Relaxed structures: MgSiN2

Films of MgSiN2 with (010) faces were cut to different thicknesses. Each has the bulk's composition, and bare surfaces. The in-plane lattice was held at the bulk's, and all atoms relaxed.

MgSiN2 (Pna21), relaxed in PBE (Quantum ESPRESSO):
{"group": "Pna2_1", "cell": {"a": 5.313, "b": 6.501, "c": 5.031}, "sites": [["Mg", "4a", 0.0848, 0.6228, 0.9886], ["N", "4a", 0.0483, 0.0953, 0.3468], ["N", "4a", 0.1096, 0.6556, 0.4106], ["Si", "4a", 0.0699, 0.1254, 0.0001]]}

The (010) surface of MgSiN2 (Pna21), 6.5 Å film, relaxed in PBE (Quantum ESPRESSO):
16
Lattice="5.0311 0 0 0 5.313 0 0 0 18.267" pbc="T T F"
N 0.486 0.588 6.486
Mg 2.514 0.529 6.671
N 3.321 2.414 6.937
Si 4.959 2.04 7.032
N 0.798 2.968 8.167
Mg 0.053 4.851 8.194
Si 2.546 3.078 8.34
N 2.973 4.785 8.484
N 2.973 2.129 9.783
Si 2.546 0.422 9.927
N 0.798 0.311 10.1
Mg 0.053 2.194 10.073
Si 4.959 4.696 11.235
N 3.321 5.07 11.33
Mg 2.514 3.185 11.596
N 0.486 3.244 11.781

The (010) surface of MgSiN2 (Pna21), 9.7 Å film, relaxed in PBE (Quantum ESPRESSO):
24
Lattice="5.0311 0 0 0 5.313 0 0 0 21.5143" pbc="T T F"
N 0.481 0.531 6.509
Mg 2.512 0.473 6.684
N 3.316 2.373 6.908
Si 4.954 1.998 7.011
N 0.796 2.939 8.137
Si 2.544 3.035 8.313
Mg 0.051 4.826 8.257
N 2.97 4.733 8.505
N 2.973 2.074 9.745
Si 2.519 0.368 9.937
Mg 0.071 2.197 9.992
N 0.773 0.249 10.133
N 3.289 5.064 11.381
Mg 2.586 3.116 11.523
Si 0.003 4.945 11.578
N 0.457 3.239 11.769
N 0.454 0.58 13.009
Si 0.028 2.278 13.202
Mg 2.566 0.487 13.257
N 3.311 2.374 13.377
Si 2.438 3.315 14.504
N 0.8 2.94 14.606
Mg 5.028 4.84 14.831
N 2.997 4.782 15.005

The (010) surface of MgSiN2 (Pna21), 13.0 Å film, relaxed in PBE (Quantum ESPRESSO):
32
Lattice="5.0311 0 0 0 5.313 0 0 0 24.7616" pbc="T T F"
N 0.481 0.555 6.502
Mg 2.512 0.497 6.678
N 3.315 2.393 6.915
Si 4.954 2.019 7.012
N 0.795 2.959 8.14
Mg 0.048 4.846 8.245
Si 2.543 3.057 8.319
N 2.97 4.757 8.497
N 2.968 2.101 9.756
Si 2.516 0.391 9.925
Mg 0.069 2.223 9.998
N 0.771 0.268 10.118
N 3.289 5.076 11.364
Mg 2.577 3.132 11.565
Si 0.003 4.965 11.558
N 0.455 3.266 11.782
N 0.455 0.61 12.98
Mg 2.577 0.475 13.196
Si 0.003 2.308 13.204
N 3.289 2.42 13.398
N 0.771 2.925 14.644
Si 2.516 3.048 14.836
Mg 0.069 4.88 14.764
N 2.968 4.757 15.005
N 2.97 2.1 16.265
Si 2.543 0.4 16.443
Mg 0.048 2.189 16.516
N 0.795 0.302 16.621
Si 4.954 4.675 17.749
N 3.315 5.05 17.846
Mg 2.512 3.153 18.083
N 0.481 3.212 18.26

The (010) surface of MgSiN2 (Pna21), 16.2 Å film, relaxed in PBE (Quantum ESPRESSO):
40
Lattice="5.0311 0 0 0 5.313 0 0 0 28.009" pbc="T T F"
N 0.48 0.532 6.501
Mg 2.511 0.473 6.677
N 3.314 2.371 6.911
Si 4.953 1.996 7.009
N 0.794 2.936 8.136
Mg 0.048 4.823 8.246
Si 2.543 3.034 8.315
N 2.969 4.733 8.496
N 2.968 2.076 9.751
Si 2.516 0.368 9.925
Mg 0.068 2.199 9.992
N 0.771 0.246 10.12
N 3.289 5.055 11.365
Mg 2.576 3.11 11.555
Si 0.003 4.942 11.561
N 0.456 3.242 11.773
N 0.451 0.583 12.989
Mg 2.577 0.449 13.202
Si 0.002 2.285 13.192
N 3.289 2.4 13.384
N 0.773 2.913 14.625
Si 2.518 3.028 14.817
Mg 0.061 4.864 14.807
N 2.966 4.73 15.02
N 2.971 2.071 16.236
Si 2.518 0.371 16.448
Mg 0.06 2.203 16.454
N 0.773 0.258 16.644
N 3.286 5.067 17.889
Mg 2.583 3.114 18.017
Si 0 4.945 18.084
N 0.452 3.236 18.258
N 0.453 0.58 19.513
Si 0.027 2.279 19.694
Mg 2.564 0.49 19.763
N 3.31 2.377 19.873
Si 2.437 3.317 21
N 0.799 2.942 21.098
Mg 5.026 4.84 21.332
N 2.996 4.781 21.508
